Relaxed structures: TaNbC2

The outermost plane of Nb on both faces of a (110) film of TaNbC2 was replaced by Ti, Hf or W. The film has 20 atoms in its cell. They relaxed, at the in-plane lattice that an earlier step gave it.

A (110) film of TaNbC2, about 11 Å thick ({100} on the underlying cubic axes), relaxed in PBEsol (GPAW):
20
Lattice="4.4314 0 0 0 4.4489 0 0 0 21.8867" pbc="T T F"
C 2.216 2.224 6.423
C 0 0 6.464
Nb 2.216 0 6.622
Ta 0 2.224 6.628
Ta 0 0 8.729
C 2.216 0 8.714
C 0 2.224 8.718
Nb 2.216 2.224 8.73
C 0 0 10.943
Nb 2.216 0 10.943
Ta 0 2.224 10.943
C 2.216 2.224 10.943
Ta 0 0 13.157
C 2.216 0 13.172
C 0 2.224 13.169
Nb 2.216 2.224 13.157
Nb 2.216 0 15.265
Ta 0 2.224 15.258
C 0 0 15.423
C 2.216 2.224 15.464

A (110) film of TaNbC2, about 11 Å thick ({100} on the underlying cubic axes), with Ti for the outermost Nb, relaxed in PBEsol (GPAW):
20
Lattice="4.4314 0 0 0 4.4489 0 0 0 22.0464" pbc="T T F"
C 2.216 2.224 6.549
C 0 0 6.568
Ti 2.216 0 6.705
Ta 0 2.224 6.72
Ta 0 0 8.813
C 2.216 0 8.775
C 0 2.224 8.806
Nb 2.216 2.224 8.803
C 0 0 11.023
Nb 2.216 0 11.023
Ta 0 2.224 11.023
C 2.216 2.224 11.023
Ta 0 0 13.234
C 0 2.224 13.24
Nb 2.216 2.224 13.244
C 2.216 0 13.271
Ti 2.216 0 15.341
Ta 0 2.224 15.326
C 0 0 15.478
C 2.216 2.224 15.497

A (110) film of TaNbC2, about 11 Å thick ({100} on the underlying cubic axes), with Hf for the outermost Nb, relaxed in PBEsol (GPAW):
20
Lattice="4.4314 0 0 0 4.4489 0 0 0 22.0464" pbc="T T F"
C 0 0 6.533
C 2.216 2.224 6.497
Hf 2.216 0 6.577
Ta 0 2.224 6.712
Ta 0 0 8.82
C 2.216 0 8.776
C 0 2.224 8.805
Nb 2.216 2.224 8.825
C 0 0 11.023
Nb 2.216 0 11.023
Ta 0 2.224 11.023
C 2.216 2.224 11.023
Ta 0 0 13.227
C 0 2.224 13.241
Nb 2.216 2.224 13.221
C 2.216 0 13.27
Ta 0 2.224 15.335
C 0 0 15.514
Hf 2.216 0 15.469
C 2.216 2.224 15.549

A (110) film of TaNbC2, about 11 Å thick ({100} on the underlying cubic axes), with W for the outermost Nb, relaxed in PBEsol (GPAW):
20
Lattice="4.4314 0 0 0 4.4489 0 0 0 22.0464" pbc="T T F"
C 0 0 6.533
C 2.216 2.224 6.506
Ta 0 2.224 6.718
W 2.216 0 6.781
Ta 0 0 8.823
C 2.216 0 8.806
C 0 2.224 8.797
Nb 2.216 2.224 8.822
C 0 0 11.023
Nb 2.216 0 11.023
Ta 0 2.224 11.023
C 2.216 2.224 11.023
Ta 0 0 13.223
C 2.216 0 13.24
C 0 2.224 13.249
Nb 2.216 2.224 13.224
W 2.216 0 15.266
Ta 0 2.224 15.328
C 0 0 15.513
C 2.216 2.224 15.541
